Relaxed structures: Rb2CoS2

In Rb2CoS2, one Rb atom in 12 was replaced by Sr or Cs. All runs used one cell of 30 atoms, in which the atoms and the lattice relaxed.

Rb2CoS2 (Ibam), spin-polarized, not the ground state, relaxed in HSE06:
{"group": "Ibam", "cell": {"a": 7.014, "b": 13.193, "c": 6.302}, "sites": [["Co", "4b", 0, 0.5, 0.25], ["Rb", "8j", 0.1635, 0.1474, 0], ["S", "8j", 0.1766, 0.4029, 0]]}

Rb2CoS2 (Ibam), spin-polarized, not the ground state, relaxed in r2SCAN+rVV10:
{"group": "Ibam", "cell": {"a": 6.886, "b": 13.102, "c": 6.161}, "sites": [["Co", "4b", 0, 0.5, 0.25], ["Rb", "8j", 0.1627, 0.1476, 0], ["S", "8j", 0.1762, 0.4022, 0]]}

Rb2CoS2 (started in Ibam), spin-polarized, not the ground state, relaxed in HSE12:
{"group": "C2/c", "cell": {"a": 9.429, "b": 13.171, "c": 6.305, "beta": 131.96}, "sites": [["Co", "4e", 0, 0, 0.25], ["Rb", "8f", 0.1627, 0.3525, 0.1627], ["S", "8f", 0.1776, 0.0973, 0.1776]]}

Sr substituting for Rb in Rb2CoS2 (Ibam), 1 in 12, spin-polarized, not the ground state, relaxed in HSE06:
30
Lattice="-3.5018 6.5861 -3.1431 -3.4129 -6.5108 -3.0807 -6.9922 -0.0093 12.5362" pbc="T T T"
Co -6.823 0.355 -4.553
Rb -4.691 -1.922 -3.151
S -5.778 1.777 -3.019
Co -6.901 0.166 -1.646
S -5.501 -1.123 -0.069
S -1.34 1.22 -0.07
S -4.774 5.346 -0.058
Rb -5.76 -4.506 0.029
S -8.172 1.264 0.033
Rb -4.598 2.039 0.1
Sr -1.929 -1.676 0.192
Co -6.876 -0.008 1.543
Rb -4.626 -1.98 3.149
S -8.133 -1.334 3.09
Rb -9.274 1.885 3.14
Rb -5.871 4.63 3.075
Rb -8.041 -4.661 3.189
S -5.734 1.259 3.192
Co -6.978 -0.062 4.72
S -9.139 -5.289 6.297
Rb -9.371 -1.977 6.288
S -5.796 -1.365 6.318
S -12.82 -1.269 6.307
S -8.249 1.192 6.295
Rb -11.579 1.971 6.279
Rb -8.143 4.563 6.271
Co -7.019 -0.07 7.881
Rb -9.403 1.866 9.408
S -8.309 -1.323 9.502
Co -6.974 0.024 10.954

Sr substituting for Rb in Rb2CoS2 (Ibam), 1 in 12, spin-polarized, not the ground state, relaxed in PBEsol:
30
Lattice="-3.4617 6.4791 -2.9833 -3.3603 -6.4125 -2.9552 -6.8429 0.0276 11.9011" pbc="T T T"
Co -6.817 0.235 -4.353
Rb -4.59 -1.947 -3.07
S -5.731 1.636 -2.982
Co -6.769 0.136 -1.587
S -5.384 -1.087 -0.145
S -8.025 1.24 -0.062
S -4.676 5.28 -0.068
Rb -5.714 -4.428 0.021
Sr -1.984 -1.673 0.017
S -1.311 1.158 -0.016
Rb -4.567 2.031 0.076
Co -6.753 0.004 1.274
S -7.87 -1.19 2.939
Rb -7.914 -4.521 2.992
Rb -4.599 -1.885 2.995
S -5.737 1.17 3.003
Rb -9.023 1.856 2.969
Rb -5.762 4.555 2.963
Co -6.822 -0.018 4.657
Rb -9.113 -1.908 5.939
Rb -11.345 1.953 5.912
S -8.966 -5.172 5.966
S -8.05 1.22 6.05
Rb -7.979 4.552 6.023
S -5.667 -1.292 6.082
Co -6.867 -0.026 7.563
Rb -9.251 1.867 8.948
S -9.309 5.24 8.942
S -8.165 -1.249 9.026
Co -6.853 0.089 10.321

Sr substituting for Rb in Rb2CoS2 (Ibam), 1 in 12, spin-polarized, not the ground state, relaxed in r2SCAN:
30
Lattice="-3.4366 6.579 -3.1061 -3.4052 -6.5326 -3.0426 -6.8911 -0.0411 12.3541" pbc="T T T"
Co -6.811 0.303 -4.467
Rb -4.633 -1.967 -3.135
S -5.731 1.749 -3.055
Co -6.834 0.075 -1.698
S -5.342 -1.139 -0.078
S -4.682 5.326 -0.114
S -8.027 1.201 0.018
S -1.321 1.219 -0.018
Rb -5.745 -4.495 0.089
Sr -2.08 -1.681 0.067
Rb -4.591 2.026 0.061
Co -6.741 -0.04 1.489
S -7.987 -1.378 3.034
Rb -5.742 4.618 3.03
Rb -4.581 -2.032 3.129
S -5.658 1.228 3.145
Rb -9.128 1.84 3.075
Rb -7.961 -4.722 3.159
Co -6.873 -0.096 4.649
S -9.093 -5.329 6.219
Rb -9.226 -1.999 6.182
S -5.728 -1.388 6.246
S -12.659 -1.27 6.241
S -8.119 1.153 6.204
Rb -11.412 1.922 6.156
Rb -8.014 4.533 6.19
Co -6.926 -0.091 7.783
Rb -9.26 1.871 9.269
S -8.201 -1.35 9.391
Co -6.889 -0.009 10.821

Sr substituting for Rb in Rb2CoS2 (Ibam), 1 in 12, spin-polarized, not the ground state, relaxed in r2SCAN+rVV10:
30
Lattice="-3.3974 6.5323 -3.0911 -3.3803 -6.4867 -3.0136 -6.8198 -0.0621 12.2582" pbc="T T T"
Co -6.744 0.301 -4.435
Rb -4.581 -1.964 -3.125
S -5.673 1.746 -3.029
Co -6.763 0.063 -1.688
S -5.272 -1.142 -0.087
S -4.639 5.279 -0.123
S -7.957 1.189 0.016
S -1.316 1.222 -0.013
Rb -5.707 -4.459 0.1
Sr -2.09 -1.672 0.059
Rb -4.542 2.017 0.066
Co -6.672 -0.053 1.474
S -7.915 -1.395 3.005
Rb -5.69 4.571 2.993
Rb -7.879 -4.703 3.142
Rb -4.529 -2.038 3.106
S -5.593 1.216 3.12
Rb -9.049 1.814 3.051
Co -6.803 -0.112 4.611
Rb -9.146 -2 6.129
Rb -11.288 1.894 6.105
Rb -7.915 4.48 6.135
S -9 -5.296 6.176
S -5.66 -1.405 6.197
S -12.523 -1.285 6.189
S -8.043 1.139 6.156
Co -6.855 -0.108 7.724
Rb -9.172 1.846 9.196
S -8.128 -1.366 9.316
Co -6.817 -0.026 10.738

Sr substituting for Rb in Rb2CoS2 (Ibam), 1 in 12, spin-polarized, not the ground state, relaxed in HSE12:
30
Lattice="-3.5015 6.5758 -3.1505 -3.4112 -6.4991 -3.0861 -6.9926 -0.0102 12.5649" pbc="T T T"
Co -6.821 0.36 -4.571
Rb -4.689 -1.916 -3.162
S -5.771 1.78 -3.015
Co -6.896 0.168 -1.631
S -5.506 -1.124 -0.064
S -1.35 1.22 -0.08
S -4.775 5.334 -0.051
Rb -5.752 -4.502 0.023
S -8.18 1.27 0.039
Rb -4.59 2.038 0.105
Sr -1.911 -1.676 0.21
Co -6.88 -0.005 1.554
S -8.142 -1.333 3.098
Rb -9.282 1.884 3.15
Rb -5.877 4.619 3.082
Rb -8.034 -4.649 3.196
Rb -4.619 -1.975 3.155
S -5.726 1.261 3.201
Co -6.979 -0.062 4.731
S -9.13 -5.278 6.309
Rb -9.38 -1.976 6.301
S -5.788 -1.367 6.328
S -12.812 -1.274 6.318
S -8.256 1.194 6.306
Rb -11.581 1.967 6.3
Rb -8.141 4.553 6.283
Co -7.019 -0.071 7.893
Rb -9.408 1.861 9.428
S -8.309 -1.323 9.513
Co -6.974 0.024 10.975

Cs substituting for Rb in Rb2CoS2 (Ibam), 1 in 12, spin-polarized, not the ground state, relaxed in HSE06:
30
Lattice="-3.5291 6.6284 -3.1561 -3.5148 -6.6198 -3.154 -7.0458 0.006 12.6223" pbc="T T T"
Co -7.027 -0.014 -4.732
Rb -4.674 -1.963 -3.17
S -5.738 1.186 -3.141
Co -7.056 -0.013 -1.571
Rb -5.9 -4.705 -0.001
Cs -2.437 -2.013 -0.011
S -5.888 -1.317 0.026
S -8.283 1.313 -0.013
S -1.193 1.306 0.014
Rb -4.691 1.94 0.006
S -4.777 5.342 0.003
Co -7.078 0.018 1.584
Rb -8.196 -4.635 3.149
S -5.81 1.295 3.146
Rb -4.707 -1.935 3.17
S -8.315 -1.246 3.173
Rb -9.416 1.982 3.158
Rb -5.901 4.679 3.157
Co -7.05 0.029 4.734
S -9.306 -5.314 6.313
Rb -9.4 -1.924 6.316
S -12.829 -1.27 6.301
S -5.797 -1.254 6.3
S -8.272 1.32 6.313
Rb -11.707 1.962 6.315
Rb -8.204 4.701 6.305
Co -7.026 0.03 7.881
S -8.257 -1.257 9.447
Rb -9.384 1.962 9.469
Co -7.025 0.016 11.043

Cs substituting for Rb in Rb2CoS2 (Ibam), 1 in 12, spin-polarized, not the ground state, relaxed in PBEsol:
30
Lattice="-3.506 6.5347 -2.9579 -3.4685 -6.5142 -2.9563 -6.9748 0.0183 11.8287" pbc="T T T"
Co -6.962 -0.002 -4.433
Rb -4.661 -1.933 -2.961
S -5.697 1.15 -2.949
Co -6.977 0.012 -1.469
Rb -5.814 -4.628 -0.001
Cs -2.411 -1.991 -0.013
S -5.848 -1.26 0.021
S -1.163 1.25 0.013
S -8.161 1.289 -0.009
Rb -4.654 1.928 0.004
S -4.718 5.307 0.009
Co -6.994 0.032 1.486
Rb -8.115 -4.545 2.952
Rb -4.666 -1.888 2.965
S -8.206 -1.183 2.97
S -5.772 1.262 2.952
Rb -9.305 1.964 2.954
Rb -5.838 4.626 2.961
Co -6.978 0.038 4.439
S -9.229 -5.245 5.914
Rb -9.304 -1.88 5.921
S -12.739 -1.213 5.906
S -5.759 -1.196 5.902
S -8.172 1.286 5.912
Rb -11.61 1.95 5.919
Rb -8.151 4.648 5.906
Co -6.958 0.043 7.371
S -8.142 -1.199 8.849
Rb -9.279 1.936 8.877
Co -6.958 0.023 10.352

Cs substituting for Rb in Rb2CoS2 (Ibam), 1 in 12, spin-polarized, not the ground state, relaxed in r2SCAN:
30
Lattice="-3.5156 6.6361 -3.12 -3.4573 -6.6032 -3.1162 -6.9743 0.0277 12.474" pbc="T T T"
Co -6.955 0.003 -4.673
Rb -4.633 -1.944 -3.131
S -5.677 1.172 -3.104
Co -6.982 0.008 -1.552
Rb -5.803 -4.691 0
Cs -2.415 -2.034 -0.012
S -5.862 -1.299 0.028
S -8.165 1.345 -0.013
S -1.151 1.305 0.016
Rb -4.648 1.967 0.006
S -4.752 5.378 0.007
Co -7.006 0.044 1.568
Rb -8.099 -4.588 3.111
Rb -4.663 -1.904 3.133
S -8.233 -1.188 3.135
S -5.747 1.29 3.108
Rb -9.314 2.006 3.119
Rb -5.86 4.683 3.122
Co -6.979 0.055 4.675
S -9.189 -5.303 6.24
Rb -9.296 -1.905 6.24
S -12.732 -1.231 6.224
S -5.768 -1.233 6.225
S -8.159 1.351 6.237
Rb -11.599 2.013 6.244
Rb -8.151 4.736 6.227
Co -6.955 0.057 7.787
S -8.176 -1.201 9.331
Rb -9.282 1.981 9.36
Co -6.955 0.037 10.911

Cs substituting for Rb in Rb2CoS2 (Ibam), 1 in 12, spin-polarized, not the ground state, relaxed in r2SCAN+rVV10:
30
Lattice="-3.4894 6.59 -3.0967 -3.4115 -6.5458 -3.0913 -6.9019 0.0367 12.3774" pbc="T T T"
Co -6.884 0.009 -4.637
Rb -4.572 -1.927 -3.105
S -5.601 1.173 -3.08
Co -6.91 0.018 -1.539
Rb -5.741 -4.643 0
Cs -2.402 -2.029 -0.013
S -5.798 -1.293 0.029
S -1.151 1.304 0.018
S -8.089 1.361 -0.014
Rb -4.581 1.963 0.004
S -4.727 5.331 0.008
Co -6.934 0.057 1.555
Rb -7.989 -4.529 3.087
Rb -4.601 -1.881 3.108
S -8.162 -1.173 3.11
S -5.674 1.3 3.083
Rb -9.229 2.01 3.094
Rb -5.826 4.648 3.098
Co -6.907 0.067 4.638
S -9.072 -5.237 6.194
Rb -9.214 -1.882 6.19
S -12.591 -1.215 6.175
S -5.699 -1.223 6.176
S -8.085 1.366 6.188
Rb -11.467 2.023 6.198
Rb -8.068 4.71 6.176
Co -6.884 0.069 7.726
S -8.105 -1.19 9.257
Rb -9.196 1.983 9.289
Co -6.885 0.045 10.827

Cs substituting for Rb in Rb2CoS2 (Ibam), 1 in 12, spin-polarized, not the ground state, relaxed in HSE12:
30
Lattice="-3.5272 6.6176 -3.1579 -3.5144 -6.6097 -3.1555 -7.0442 0.0048 12.63" pbc="T T T"
Co -7.024 -0.016 -4.733
Rb -4.666 -1.962 -3.172
S -5.73 1.186 -3.141
Co -7.053 -0.015 -1.57
Rb -5.905 -4.696 0
Cs -2.44 -2.012 -0.012
S -5.88 -1.32 0.028
S -8.289 1.313 -0.012
S -1.2 1.307 0.015
Rb -4.683 1.938 0.006
S -4.783 5.329 0.004
Co -7.076 0.018 1.586
S -5.802 1.297 3.146
Rb -8.189 -4.627 3.152
Rb -4.7 -1.935 3.172
S -8.319 -1.248 3.175
Rb -9.419 1.981 3.16
Rb -5.905 4.67 3.159
Co -7.048 0.028 4.736
S -9.298 -5.303 6.317
Rb -9.403 -1.924 6.319
S -12.819 -1.273 6.305
S -5.787 -1.255 6.303
S -8.277 1.319 6.316
Rb -11.7 1.958 6.321
Rb -8.198 4.689 6.309
Co -7.024 0.029 7.884
S -8.259 -1.26 9.452
Rb -9.386 1.96 9.475
Co -7.023 0.015 11.049
